Hg5S4Te (R3m)

This crystal was modelled from Zn5S4Te (R3m; itself made from ZnS by substitution) by replacing Zn by Hg.

Our DFT code relaxed the cell in r2SCAN, with our DFT code's soft PAW datasets, plane waves to 500 eV, Gaussian smearing of 0.02 eV. A copy was also relaxed with PBEsol (our DFT code) and the machine-learned potential PET-MAD-S 1.6.

Computing times, on virtual CPUs of a shared AMD EPYC server
Method | k-points | One run
r2SCAN (our DFT code) | 6×6×6 | 1.9 min on 1 CPU
PBEsol (our DFT code) | 6×6×6 | 64 s on 1 CPU
HSE06 (VASP) | 4×4×4 | not given
PET-MAD-S 1.6 | n/a | under 1 s on 1 CPU
One run is the wall time to compute the 10-atom cell from scratch, at fixed geometry with those k-points, plus any analysis of its bands, orbitals and charges, which differs between methods.

The formation energy's elemental references include the S8 molecule.

The crystal is trigonal, R3m (No. 160, hexagonal axes), with a = 4.277 Å, c = 52.653 Å. Its sites are S 3a (0, 0, 0.6817), 3a (0, 0, 0.0792), 3a (0, 0, 0.2206), 3a (0, 0, 0.9511); Hg 3a (0, 0, 0.7306), 3a (0, 0, 0.1271), 3a (0, 0, 0.5388), 3a (0, 0, 0.2697), 3a (0, 0, 0); Te 3a (0, 0, 0.4846).

Property | Method and value
Formation energy (eV/atom) | r2SCAN gives −0.194, PBEsol gives −0.163, PET-MAD-S 1.6 gives −0.199
Volume per atom (Å³) | r2SCAN gives 27.81, PBEsol gives 27.05, PET-MAD-S 1.6 gives 27.83
Bulk modulus (GPa) | PBEsol gives 54, PET-MAD-S 1.6 gives 50
Shear modulus (GPa) | PBEsol gives 14, PET-MAD-S 1.6 gives 13
Debye temperature from elasticity (K) | PBEsol gives 153, PET-MAD-S 1.6 gives 147
Highest TO phonon at Γ (cm⁻¹) | r2SCAN gives 276, PBEsol gives 277, PET-MAD-S 1.6 gives 274

It has no band gap in r2SCAN.

At 0 K, r2SCAN finds a vibration that is very soft or unstable.